Na2Cu2ZrTe4 (C2/m)

Na2Cu2ZrTe4 was modelled from Na2Cu2ZrS4 (C2/m) by replacing S by Te.

Our DFT code relaxed the cell in r2SCAN, with our DFT code's soft PAW datasets, plane waves to 500 eV, Gaussian smearing of 0.1 eV. A copy was also relaxed with the hybrid HSE06 (our DFT code), PBEsol (our DFT code) and the machine-learned potential SevenNet-0.

Computing times, on virtual CPUs of a shared AMD EPYC server
Method | k-points | One run
r2SCAN (our DFT code) | 9×5×9 | 2.1 min on 2 CPUs
PBEsol (our DFT code) | 9×5×9 | 2.3 min on 1 CPU
r2SCAN (our DFT code, second run) | 9×5×9 | 69 s on 2 CPUs
HLE17 (VASP) | 9×5×9 | not given
HSE06 (our DFT code) | 9×5×9 | 52 s on 16 CPUs
SevenNet-0 | n/a | under 1 s on 1 CPU
One run is the wall time to compute the 9-atom cell from scratch, at fixed geometry with those k-points, plus any analysis of its bands, orbitals and charges, which differs between methods.

HSE06 tends to make a metal's bands too wide and its moments too large, so a GGA is often nearer to measurement. The density of states is a broadened average over interpolated bands, and can be 20% or more from the value at the Fermi level itself.

The crystal is monoclinic (C2/m). Its primitive cell in POSCAR format:
Na2Cu2ZrTe4
1.0
0 4.1218 0
-3.0704 0 7.4033
7.6513 -2.0609 -0.0713
Na Te Cu Zr
2 4 2 1
Direct
0.1339 0.5639 0.2679
0.8661 0.4361 0.7321
0.2067 0.2071 0.4134
0.7933 0.7929 0.5866
0.4861 0.2474 0.9722
0.5139 0.7526 0.0278
0.3101 0.0059 0.6202
0.6899 0.9941 0.3798
0 0 0

Property | Method and value
Formation energy (eV/atom) | r2SCAN gives −0.780, HSE06 gives −0.806, PBEsol gives −0.629, SevenNet-0 gives −0.692
Volume per atom (Å³) | r2SCAN gives 25.84, HSE06 gives 25.99, PBEsol gives 24.83, SevenNet-0 gives 26.19
Bulk modulus (GPa) | SevenNet-0 gives 33
Density of states at E_F (states/eV per atom) | r2SCAN gives 0.12, HSE06 gives 0.05, PBEsol gives 0.16
Highest phonon at Γ (cm⁻¹) | r2SCAN gives 194, HSE06 gives 192, PBEsol gives 198, SevenNet-0 gives 152

It has no band gap in r2SCAN, and the states at the Fermi level are mainly Zr d and Te p. It has none in HSE06 either.

At 0 K, r2SCAN finds no imaginary vibration at the zone centre.